Relaxed structures: CdHg2Zn2Te5

A uniaxial stress strained CdHg2Zn2Te5 along [100]. Positive strain is tensile. Indices refer to the conventional cell of the ordered crystal (Imm2). On the tetragonal axes of the simpler crystal in which Cd and Hg aren't told apart, [100] is of the type <100>. The atoms and the rest of the lattice relaxed, so that the only stress is the imposed one.

CdHg2Zn2Te5 (Imm2), relaxed in PBE (VASP):
{"group": "Imm2", "cell": {"a": 4.562, "b": 4.563, "c": 32.405}, "sites": [["Cd", "2a", 0, 0, 0.0062], ["Hg", "2a", 0, 0, 0.4002], ["Hg", "2a", 0, 0, 0.7938], ["Te", "2b", 0, 0.5, 0.1499], ["Te", "2b", 0, 0.5, 0.347], ["Te", "2b", 0, 0.5, 0.5593], ["Te", "2b", 0, 0.5, 0.7402], ["Te", "2b", 0, 0.5, 0.9536], ["Zn", "2a", 0, 0, 0.1953], ["Zn", "2a", 0, 0, 0.6044]]}

CdHg2Zn2Te5 (Imm2), +0.75% uniaxial strain along [100], relaxed in PBEsol (our DFT code):
{"group": "Imm2", "cell": {"a": 4.473, "b": 4.503, "c": 31.554}, "sites": [["Cd", "2a", 0, 0, 0.9937], ["Hg", "2a", 0, 0, 0.2061], ["Hg", "2a", 0, 0, 0.5998], ["Te", "2b", 0, 0.5, 0.1532], ["Te", "2b", 0, 0.5, 0.3502], ["Te", "2b", 0, 0.5, 0.5467], ["Te", "2b", 0, 0.5, 0.7598], ["Te", "2b", 0, 0.5, 0.9408], ["Zn", "2a", 0, 0, 0.3954], ["Zn", "2a", 0, 0, 0.8045]]}

CdHg2Zn2Te5 (Imm2), +0.75% uniaxial strain along [100], relaxed in r2SCAN (our DFT code):
{"group": "Imm2", "cell": {"a": 4.508, "b": 4.538, "c": 31.934}, "sites": [["Cd", "2a", 0, 0, 0.9936], ["Hg", "2a", 0, 0, 0.2062], ["Hg", "2a", 0, 0, 0.5998], ["Te", "2b", 0, 0.5, 0.1532], ["Te", "2b", 0, 0.5, 0.3501], ["Te", "2b", 0, 0.5, 0.5466], ["Te", "2b", 0, 0.5, 0.7599], ["Te", "2b", 0, 0.5, 0.9406], ["Zn", "2a", 0, 0, 0.3953], ["Zn", "2a", 0, 0, 0.8046]]}

CdHg2Zn2Te5 (Imm2), +1.5% uniaxial strain along [100], relaxed in PBEsol (our DFT code):
{"group": "Imm2", "cell": {"a": 4.474, "b": 4.537, "c": 31.399}, "sites": [["Cd", "2b", 0, 0.5, 0.9935], ["Hg", "2b", 0, 0.5, 0.2059], ["Hg", "2b", 0, 0.5, 0.5996], ["Te", "2a", 0, 0, 0.1533], ["Te", "2a", 0, 0, 0.3503], ["Te", "2a", 0, 0, 0.5468], ["Te", "2a", 0, 0, 0.76], ["Te", "2a", 0, 0, 0.9409], ["Zn", "2b", 0, 0.5, 0.3953], ["Zn", "2b", 0, 0.5, 0.8044]]}

CdHg2Zn2Te5 (Imm2), +1.5% uniaxial strain along [100], relaxed in r2SCAN (our DFT code):
{"group": "Imm2", "cell": {"a": 4.508, "b": 4.572, "c": 31.78}, "sites": [["Cd", "2b", 0, 0.5, 0.9934], ["Hg", "2b", 0, 0.5, 0.206], ["Hg", "2b", 0, 0.5, 0.5997], ["Te", "2a", 0, 0, 0.1534], ["Te", "2a", 0, 0, 0.3502], ["Te", "2a", 0, 0, 0.5468], ["Te", "2a", 0, 0, 0.7601], ["Te", "2a", 0, 0, 0.9407], ["Zn", "2b", 0, 0.5, 0.3952], ["Zn", "2b", 0, 0.5, 0.8045]]}

CdHg2Zn2Te5 (Imm2), +2.25% uniaxial strain along [100], relaxed in PBEsol (our DFT code):
{"group": "Imm2", "cell": {"a": 4.474, "b": 4.57, "c": 31.242}, "sites": [["Cd", "2a", 0, 0, 0.9933], ["Hg", "2a", 0, 0, 0.2058], ["Hg", "2a", 0, 0, 0.5994], ["Te", "2b", 0, 0.5, 0.1535], ["Te", "2b", 0, 0.5, 0.3504], ["Te", "2b", 0, 0.5, 0.5469], ["Te", "2b", 0, 0.5, 0.7601], ["Te", "2b", 0, 0.5, 0.941], ["Zn", "2a", 0, 0, 0.3952], ["Zn", "2a", 0, 0, 0.8043]]}

CdHg2Zn2Te5 (Imm2), +2.25% uniaxial strain along [100], relaxed in PBE (VASP):
{"group": "Imm2", "cell": {"a": 4.563, "b": 4.665, "c": 31.964}, "sites": [["Cd", "2a", 0, 0, 0.9933], ["Hg", "2a", 0, 0, 0.2057], ["Hg", "2a", 0, 0, 0.5993], ["Te", "2b", 0, 0.5, 0.1534], ["Te", "2b", 0, 0.5, 0.3505], ["Te", "2b", 0, 0.5, 0.5468], ["Te", "2b", 0, 0.5, 0.7602], ["Te", "2b", 0, 0.5, 0.941], ["Zn", "2a", 0, 0, 0.3954], ["Zn", "2a", 0, 0, 0.8044]]}

CdHg2Zn2Te5 (Imm2), +2.25% uniaxial strain along [100], relaxed in r2SCAN (our DFT code):
{"group": "Imm2", "cell": {"a": 4.509, "b": 4.605, "c": 31.624}, "sites": [["Cd", "2b", 0, 0.5, 0.9933], ["Hg", "2b", 0, 0.5, 0.2059], ["Hg", "2b", 0, 0.5, 0.5995], ["Te", "2a", 0, 0, 0.1535], ["Te", "2a", 0, 0, 0.3504], ["Te", "2a", 0, 0, 0.5469], ["Te", "2a", 0, 0, 0.7602], ["Te", "2a", 0, 0, 0.9408], ["Zn", "2b", 0, 0.5, 0.3951], ["Zn", "2b", 0, 0.5, 0.8044]]}

CdHg2Zn2Te5 (Imm2), +2.25% uniaxial strain along [100], other dimensions held, relaxed in PBEsol (our DFT code):
{"group": "Imm2", "cell": {"a": 4.473, "b": 4.57, "c": 31.706}, "sites": [["Cd", "2b", 0, 0.5, 0.9935], ["Hg", "2b", 0, 0.5, 0.2057], ["Hg", "2b", 0, 0.5, 0.5994], ["Te", "2a", 0, 0, 0.1534], ["Te", "2a", 0, 0, 0.3504], ["Te", "2a", 0, 0, 0.547], ["Te", "2a", 0, 0, 0.7599], ["Te", "2a", 0, 0, 0.9411], ["Zn", "2b", 0, 0.5, 0.3953], ["Zn", "2b", 0, 0.5, 0.8043]]}

CdHg2Zn2Te5 (Imm2), +2.25% uniaxial strain along [100], other dimensions held, relaxed in r2SCAN (our DFT code):
{"group": "Imm2", "cell": {"a": 4.508, "b": 4.605, "c": 32.076}, "sites": [["Cd", "2a", 0, 0, 0.9934], ["Hg", "2a", 0, 0, 0.2058], ["Hg", "2a", 0, 0, 0.5995], ["Te", "2b", 0, 0.5, 0.1535], ["Te", "2b", 0, 0.5, 0.3504], ["Te", "2b", 0, 0.5, 0.5469], ["Te", "2b", 0, 0.5, 0.7601], ["Te", "2b", 0, 0.5, 0.9409], ["Zn", "2a", 0, 0, 0.3952], ["Zn", "2a", 0, 0, 0.8044]]}
